Relaxed structures: Na4NiTeO6

One point defect at a time was put into Na4NiTeO6: O vacancy (site 3 of 6); Na vacancy (site 5 of 5). The perfect cell has 48 atoms. Its lattice was held, and the atoms relaxed.

Na4NiTeO6 (P-1), spin-polarized, relaxed in HSE06:
{"group": "P-1", "cell": {"a": 5.402, "b": 5.664, "c": 9.558, "alpha": 73.11, "beta": 89.71, "gamma": 80.51}, "sites": [["Na", "1a", 0, 0, 0], ["Na", "1f", 0.5, 0, 0.5], ["Na", "2i", 0.0059, 0.9931, 0.6574], ["Na", "2i", 0.2485, 0.496, 0.92], ["Na", "2i", 0.4831, 0.9948, 0.8292], ["Ni", "2i", 0.2499, 0.4972, 0.5826], ["O", "2i", 0.081, 0.2884, 0.7662], ["O", "2i", 0.1275, 0.3066, 0.4434], ["O", "2i", 0.1529, 0.2912, 0.1577], ["O", "2i", 0.3529, 0.7247, 0.0826], ["O", "2i", 0.374, 0.6962, 0.3789], ["O", "2i", 0.4151, 0.698, 0.6987], ["Te", "2i", 0.2516, 0.5069, 0.2573]]}

Na4NiTeO6 (P-1), spin-polarized, relaxed in PBEsol:
{"group": "P-1", "cell": {"a": 5.405, "b": 5.65, "c": 9.55, "alpha": 73.27, "beta": 89.77, "gamma": 80.56}, "sites": [["Na", "1a", 0, 0, 0], ["Na", "1f", 0.5, 0, 0.5], ["Na", "2i", 0.0068, 0.9949, 0.6554], ["Na", "2i", 0.2482, 0.4963, 0.9194], ["Na", "2i", 0.4799, 0.9979, 0.8279], ["Ni", "2i", 0.25, 0.4977, 0.582], ["O", "2i", 0.0854, 0.2879, 0.7661], ["O", "2i", 0.1232, 0.3073, 0.4464], ["O", "2i", 0.1532, 0.2852, 0.1569], ["O", "2i", 0.3534, 0.7266, 0.0805], ["O", "2i", 0.3788, 0.6954, 0.3825], ["O", "2i", 0.4102, 0.6998, 0.6981], ["Te", "2i", 0.2517, 0.506, 0.257]]}

Na4NiTeO6 (P-1), spin-polarized, relaxed in r2SCAN+rVV10:
{"group": "P-1", "cell": {"a": 5.377, "b": 5.6, "c": 9.481, "alpha": 73.26, "beta": 89.74, "gamma": 80.64}, "sites": [["Na", "1a", 0, 0, 0], ["Na", "1f", 0.5, 0, 0.5], ["Na", "2i", 0.0083, 0.9944, 0.6559], ["Na", "2i", 0.2475, 0.4965, 0.9198], ["Na", "2i", 0.4778, 0.9946, 0.8312], ["Ni", "2i", 0.2499, 0.4975, 0.5827], ["O", "2i", 0.0837, 0.2868, 0.7681], ["O", "2i", 0.1262, 0.304, 0.4448], ["O", "2i", 0.1518, 0.2853, 0.1555], ["O", "2i", 0.3553, 0.7261, 0.0788], ["O", "2i", 0.376, 0.6993, 0.3793], ["O", "2i", 0.4113, 0.7012, 0.6996], ["Te", "2i", 0.2521, 0.5061, 0.2555]]}

A neutral O vacancy (site 3 of 6) in Na4NiTeO6 (P-1), 48-atom cell, spin-polarized, relaxed in HSE06:
47
Lattice="-4.4645 5.5895 -0.0017 -6.3396 -5.5831 0.0069 -0.8835 -2.7729 9.1389" pbc="T T T"
Na -5.36 0.106 0.079
Na -7.251 -2.468 0.716
O -3.724 -1.278 0.682
O -9.164 -1.233 0.753
Na -6.275 3.042 0.757
O -4.269 2.103 1.425
Na -7.894 0.48 1.609
Na -2.602 0.492 1.573
O -6.137 -0.9 2.134
O -0.686 -0.924 2.133
Te -4.517 -2.102 2.288
Te -9.885 -1.995 2.353
O -8.263 -3.026 2.735
O -7.257 2.487 2.763
Na -5.385 0.995 3.13
Na -6.377 -4.588 3.242
O -3.673 -0.717 3.419
O -9.052 -0.591 3.456
Ni -7.17 -1.586 3.827
Ni -1.805 -1.637 3.8
O -4.372 2.975 4.044
O -5.395 -2.646 4.148
Na -9.004 -4.159 4.579
Na -3.602 -4.139 4.59
O -7.292 -5.734 5.097
O -6.345 -0.134 5.112
Ni -9.886 -1.156 5.329
Ni -4.508 -1.202 5.313
O -2.636 -2.154 5.696
O -8.051 -2.125 5.699
Na -6.284 -3.748 6.041
Na -5.335 1.81 5.97
O -8.801 0.297 6.387
O -3.4 0.275 6.38
Te -7.195 -0.725 6.799
Te -1.794 -0.749 6.785
O -10.987 -1.819 7.012
O -5.6 -1.799 7.045
Na -9.08 -3.26 7.59
Na -3.736 -3.274 7.604
O -7.39 -4.854 7.719
O -6.45 0.765 7.711
Na -5.4 -5.763 8.344
O -2.514 -1.46 8.404
O -7.955 -1.435 8.406
Na -4.466 -0.242 8.395
Na -5.51 2.535 8.946

A neutral O vacancy (site 3 of 6) in Na4NiTeO6 (P-1), 48-atom cell, spin-polarized, relaxed in PBEsol:
47
Lattice="-4.4709 5.579 -0.0062 -6.3388 -5.5648 0.0149 -0.8849 -2.7753 9.1418" pbc="T T T"
Na -5.375 0.082 0.065
Na -7.256 -2.46 0.727
O -3.723 -1.277 0.667
O -9.166 -1.214 0.74
Na -6.278 3.036 0.76
O -4.276 2.066 1.42
Na -7.895 0.48 1.619
Na -2.596 0.476 1.584
O -6.156 -0.902 2.138
O -0.71 -0.919 2.136
Te -4.516 -2.107 2.295
Te -9.891 -1.99 2.357
O -8.241 -3.024 2.749
O -7.24 2.482 2.771
Na -5.392 0.981 3.147
Na -6.383 -4.577 3.257
O -3.649 -0.71 3.455
O -9.033 -0.578 3.49
Ni -7.182 -1.584 3.836
Ni -1.799 -1.632 3.815
O -4.402 2.978 4.071
O -5.41 -2.617 4.171
Na -9.015 -4.159 4.576
Na -3.6 -4.131 4.596
O -7.271 -5.727 5.084
O -6.327 -0.149 5.084
Ni -9.891 -1.15 5.328
Ni -4.507 -1.194 5.32
O -2.662 -2.155 5.668
O -8.079 -2.129 5.666
Na -6.282 -3.742 6.031
Na -5.336 1.81 5.954
O -8.832 0.302 6.379
O -3.427 0.283 6.379
Te -7.2 -0.724 6.802
Te -1.796 -0.744 6.791
O -10.972 -1.816 7.017
O -5.58 -1.806 7.042
Na -3.745 -3.26 7.597
Na -9.101 -3.244 7.58
O -7.386 -4.809 7.738
O -6.453 0.789 7.715
Na -5.402 -5.76 8.347
O -2.522 -1.465 8.428
O -7.964 -1.445 8.427
Na -4.473 -0.247 8.394
Na -5.513 2.536 8.951

A neutral O vacancy (site 3 of 6) in Na4NiTeO6 (P-1), 48-atom cell, spin-polarized, relaxed in r2SCAN:
47
Lattice="-4.4661 5.5644 -0.0056 -6.3256 -5.5451 0.0097 -0.8782 -2.7625 9.1128" pbc="T T T"
Na -5.355 0.107 0.076
Na -7.235 -2.45 0.72
O -3.707 -1.268 0.66
O -9.145 -1.218 0.727
Na -6.267 3.033 0.752
O -4.275 2.07 1.408
Na -7.877 0.49 1.587
Na -2.584 0.489 1.56
O -6.135 -0.89 2.118
O -0.694 -0.915 2.115
Te -4.507 -2.099 2.269
Te -9.872 -1.98 2.336
O -8.238 -3.015 2.725
O -7.236 2.472 2.751
Na -5.383 0.987 3.132
Na -6.371 -4.554 3.234
O -3.655 -0.698 3.415
O -9.03 -0.566 3.447
Ni -7.162 -1.573 3.814
Ni -1.799 -1.625 3.792
O -4.38 2.956 4.04
O -5.39 -2.63 4.144
Na -8.991 -4.136 4.561
Na -3.593 -4.119 4.576
O -7.268 -5.69 5.077
O -6.331 -0.125 5.083
Ni -4.499 -1.189 5.298
Ni -9.873 -1.14 5.313
O -2.64 -2.154 5.676
O -8.05 -2.122 5.674
Na -5.321 1.806 5.941
Na -6.264 -3.728 6.018
O -8.805 0.312 6.37
O -3.409 0.288 6.366
Te -7.187 -0.714 6.787
Te -1.792 -0.74 6.777
O -10.963 -1.803 7.004
O -5.581 -1.793 7.031
Na -3.739 -3.252 7.584
Na -9.084 -3.235 7.574
O -7.367 -4.797 7.712
O -6.437 0.785 7.696
Na -5.39 -5.734 8.327
O -2.519 -1.451 8.404
O -7.951 -1.426 8.403
Na -4.462 -0.236 8.369
Na -5.505 2.528 8.919

A neutral O vacancy (site 3 of 6) in Na4NiTeO6 (P-1), 48-atom cell, spin-polarized, relaxed in r2SCAN+rVV10:
47
Lattice="-4.4533 5.5357 -0.0075 -6.2999 -5.5104 0.0098 -0.8721 -2.7483 9.074" pbc="T T T"
Na -5.336 0.105 0.073
O -3.688 -1.259 0.649
Na -7.202 -2.436 0.718
O -9.107 -1.207 0.712
Na -6.244 3.019 0.746
O -4.266 2.05 1.395
Na -2.568 0.488 1.546
Na -7.846 0.497 1.566
O -6.114 -0.882 2.104
O -0.693 -0.907 2.1
Te -4.49 -2.091 2.254
Te -9.834 -1.966 2.32
O -8.203 -3.002 2.71
O -7.209 2.457 2.735
Na -5.366 0.982 3.121
Na -6.347 -4.522 3.215
O -3.639 -0.686 3.4
O -8.994 -0.553 3.43
Ni -7.137 -1.561 3.796
Ni -1.792 -1.614 3.776
O -4.367 2.936 4.023
O -5.367 -2.617 4.126
Na -8.958 -4.114 4.537
Na -3.577 -4.097 4.556
O -7.237 -5.651 5.054
O -6.307 -0.118 5.057
Ni -4.48 -1.179 5.276
Ni -9.837 -1.129 5.289
O -8.022 -2.115 5.648
O -2.631 -2.147 5.654
Na -5.298 1.797 5.913
Na -6.234 -3.708 5.989
O -8.778 0.318 6.344
O -3.4 0.294 6.341
Te -7.162 -0.708 6.761
Te -1.785 -0.733 6.753
O -10.919 -1.79 6.979
O -5.556 -1.784 7.004
Na -9.057 -3.216 7.547
Na -3.729 -3.233 7.556
O -7.333 -4.756 7.686
O -6.41 0.791 7.666
Na -5.369 -5.703 8.299
Na -4.447 -0.232 8.333
O -7.925 -1.417 8.376
O -2.513 -1.442 8.38
Na -5.484 2.521 8.883

A neutral Na vacancy (site 5 of 5) in Na4NiTeO6 (P-1), 48-atom cell, spin-polarized, relaxed in HSE06:
47
Lattice="-4.4645 5.5895 -0.0017 -6.3396 -5.5831 0.0069 -0.8835 -2.7729 9.1389" pbc="T T T"
Na -7.259 -2.561 0.719
Na -6.229 3.044 0.732
O -9.155 -1.309 0.829
O -3.759 -1.268 0.78
O -5.254 -3.497 1.496
Na -8.005 0.509 1.492
O -4.275 2.08 1.49
Na -2.577 0.544 1.552
O -6.099 -0.953 2.151
O -0.715 -0.957 2.168
Te -9.895 -2.015 2.402
Te -4.495 -2.011 2.351
O -8.274 -3.031 2.827
O -2.897 -3.023 2.751
Na -6.387 -4.587 3.147
Na -5.414 1.03 3.127
O -9.062 -0.591 3.501
O -3.696 -0.646 3.587
Ni -1.781 -1.602 3.835
Ni -7.212 -1.543 3.83
O -4.402 2.983 4.093
O -5.295 -2.529 4.152
Na -8.064 1.42 4.575
Na -8.976 -4.025 4.767
O -7.326 -5.713 5.089
O -6.334 -0.081 5.061
Ni -4.482 -1.201 5.274
Ni -9.887 -1.144 5.362
O -2.633 -2.195 5.653
O -7.995 -2.064 5.653
Na -6.347 -3.765 6.037
Na -5.222 1.812 6.033
O -3.531 0.095 6.263
O -8.798 0.32 6.416
O -5.485 -1.77 6.844
Te -1.809 -0.776 6.773
Te -7.17 -0.691 6.769
O -11.014 -1.795 6.98
Na -3.687 -3.292 7.585
O -7.455 -4.868 7.682
O -6.397 0.783 7.675
Na -5.404 -5.957 8.392
O -2.546 -1.497 8.373
O -7.8 -1.405 8.385
Na -4.45 -0.198 8.429
Na -6.506 -3.069 8.97
Na -5.287 2.691 8.974

A neutral Na vacancy (site 5 of 5) in Na4NiTeO6 (P-1), 48-atom cell, spin-polarized, relaxed in PBEsol:
47
Lattice="-4.4709 5.579 -0.0062 -6.3388 -5.5648 0.0149 -0.8849 -2.7753 9.1418" pbc="T T T"
Na -7.248 -2.535 0.733
O -3.78 -1.283 0.718
Na -6.235 3.051 0.74
O -9.148 -1.285 0.821
O -5.255 -3.52 1.474
Na -7.978 0.525 1.474
O -4.252 2.056 1.491
Na -2.576 0.502 1.557
O -6.143 -0.95 2.172
O -0.725 -0.937 2.17
Te -4.488 -2.009 2.342
Te -9.894 -1.989 2.408
O -2.854 -3.034 2.751
O -8.219 -2.978 2.866
Na -5.401 1.011 3.127
Na -6.366 -4.556 3.17
O -9.026 -0.571 3.547
O -3.615 -0.607 3.478
Ni -1.805 -1.588 3.821
Ni -7.204 -1.558 3.855
O -5.312 -2.555 4.143
O -4.433 2.995 4.112
Na -8.052 1.399 4.567
Na -9 -4.051 4.729
O -6.257 -0.221 5.041
O -7.311 -5.706 5.061
Ni -4.472 -1.195 5.313
Ni -9.899 -1.133 5.354
O -8.047 -2.079 5.607
O -2.733 -2.143 5.596
Na -6.319 -3.762 6.009
Na -5.223 1.796 6.032
O -3.54 0.148 6.305
O -8.818 0.303 6.394
Te -7.195 -0.744 6.831
Te -1.818 -0.74 6.783
O -11.022 -1.792 6.957
O -5.573 -1.847 7.015
Na -3.725 -3.285 7.604
O -7.43 -4.814 7.7
O -6.42 0.789 7.675
Na -5.431 -5.901 8.393
O -2.544 -1.501 8.394
Na -4.465 -0.212 8.434
O -7.91 -1.408 8.451
Na -6.497 -3.027 8.966
Na -5.258 2.74 8.991

A neutral Na vacancy (site 5 of 5) in Na4NiTeO6 (P-1), 48-atom cell, spin-polarized, relaxed in r2SCAN:
47
Lattice="-4.4661 5.5644 -0.0056 -6.3256 -5.5451 0.0097 -0.8782 -2.7625 9.1128" pbc="T T T"
Na -7.239 -2.532 0.722
O -3.743 -1.266 0.743
Na -6.224 3.037 0.73
O -9.135 -1.297 0.805
O -5.249 -3.5 1.475
Na -7.97 0.512 1.46
Na -2.557 0.534 1.544
O -4.282 2.045 1.469
O -6.098 -0.939 2.128
O -0.72 -0.947 2.15
Te -4.484 -2.003 2.326
Te -9.88 -2.002 2.382
O -2.876 -3.021 2.736
O -8.249 -3.022 2.814
Na -5.42 1.025 3.128
Na -6.374 -4.553 3.153
O -9.036 -0.571 3.493
O -3.665 -0.627 3.56
Ni -1.784 -1.592 3.82
Ni -7.197 -1.535 3.819
O -5.301 -2.523 4.141
O -4.413 2.964 4.085
Na -8.058 1.411 4.553
Na -8.967 -4.005 4.743
O -6.317 -0.079 5.043
O -7.302 -5.671 5.065
Ni -4.474 -1.195 5.269
Ni -9.876 -1.127 5.341
O -2.641 -2.19 5.631
O -8 -2.06 5.631
Na -6.319 -3.741 6.006
Na -5.218 1.804 6.009
O -3.531 0.113 6.259
O -8.807 0.337 6.396
Te -1.802 -0.763 6.768
Te -7.173 -0.683 6.768
O -5.489 -1.773 6.869
O -10.989 -1.779 6.966
Na -3.696 -3.27 7.579
O -7.425 -4.809 7.675
O -6.394 0.802 7.669
Na -5.397 -5.904 8.371
O -2.543 -1.488 8.374
O -7.824 -1.393 8.388
Na -4.448 -0.194 8.402
Na -6.464 -3.016 8.941
Na -5.28 2.694 8.963

A neutral Na vacancy (site 5 of 5) in Na4NiTeO6 (P-1), 48-atom cell, spin-polarized, relaxed in r2SCAN+rVV10:
47
Lattice="-4.4533 5.5357 -0.0075 -6.2999 -5.5104 0.0098 -0.8721 -2.7483 9.074" pbc="T T T"
Na -7.208 -2.511 0.718
O -3.723 -1.259 0.727
Na -6.202 3.025 0.725
O -9.096 -1.287 0.789
Na -7.93 0.514 1.436
O -5.232 -3.489 1.461
Na -2.537 0.532 1.529
O -4.273 2.023 1.453
O -6.078 -0.928 2.112
O -0.719 -0.938 2.134
Te -4.465 -1.992 2.31
Te -9.843 -1.989 2.364
O -2.859 -3.011 2.721
O -8.214 -3.01 2.796
Na -6.349 -4.523 3.145
Na -5.406 1.021 3.116
O -9 -0.559 3.475
O -3.647 -0.616 3.541
Ni -1.778 -1.584 3.801
Ni -7.169 -1.526 3.8
O -5.281 -2.513 4.124
O -4.401 2.943 4.066
Na -8.03 1.403 4.53
Na -8.935 -3.986 4.715
O -7.271 -5.632 5.041
O -6.289 -0.076 5.022
Ni -4.457 -1.187 5.248
Ni -9.841 -1.117 5.317
O -2.636 -2.182 5.608
O -7.973 -2.054 5.607
Na -6.287 -3.719 5.976
Na -5.198 1.795 5.984
O -3.522 0.12 6.237
O -8.78 0.344 6.368
Te -1.795 -0.756 6.745
Te -7.15 -0.678 6.745
O -10.945 -1.766 6.94
O -5.47 -1.767 6.853
O -7.393 -4.766 7.647
Na -3.688 -3.251 7.556
O -6.371 0.807 7.643
Na -5.376 -5.861 8.338
O -2.536 -1.479 8.35
O -7.809 -1.385 8.362
Na -4.432 -0.187 8.365
Na -6.423 -2.981 8.906
Na -5.258 2.692 8.934
